Tetragonal Ni3Rh5 from first principles

Ni3Rh5 was built from Co3Pt5 (P4/mmm) by replacing Pt by Rh, then replacing Co by Ni.

VASP relaxed the cell in PBEsol, with PBE PAW potentials (Ni, Rh_pv), a 450 eV cutoff, Gaussian smearing of 0.1 eV.

Computing times, on virtual CPUs of a shared Intel Xeon server
Method | k-points | One run
PBEsol (VASP) | 15×15×3 | not given
PBEsol+DMFT (w2dynamics) | 16×16×4 | 15 min on 16 CPUs
One run is the wall time to compute the 8-atom cell from scratch, at fixed geometry with those k-points, plus any analysis of its bands, orbitals and charges, which differs between methods. DMFT's k-points and times are for primitive cells, which can have fewer atoms, and one run covers its bands and all the iterations of its loop.

The properties listed below are for a state with no moment on Ni. The density of states is a broadened average over interpolated bands, and can be 20% or more from the value at the Fermi level itself.

The crystal is tetragonal (P4/mmm). Its primitive cell in extended XYZ format, in Å:
8
Lattice="2.6413 0 0 0 2.6413 0 0 0 14.2186" pbc="T T T"
Ni 0 0 0
Ni 1.321 1.321 5.375
Ni 1.321 1.321 8.844
Rh 0 0 7.109
Rh 0 0 3.628
Rh 0 0 10.59
Rh 1.321 1.321 1.747
Rh 1.321 1.321 12.471

Property | PBEsol
Formation energy (eV/atom) | 0.051
Volume per atom (Å³) | 12.40
Density of states at E_F (states/eV per atom) | 1.70

It has no band gap in PBEsol, and the states at the Fermi level are mainly Rh d and Ni d. Dynamical mean-field theory (PBEsol+DMFT in w2dynamics; U = 8.5 eV and J = 0.93 eV on Ni d; U = 4.5 eV and J = 0.67 eV on Rh d) describes the paramagnet at 600 K. Such results depend on U and J. The paramagnet is a Fermi liquid. It has a mass enhancement of 1.5 and no large unscreened d moment.

In PBEsol it is unstable against its elements.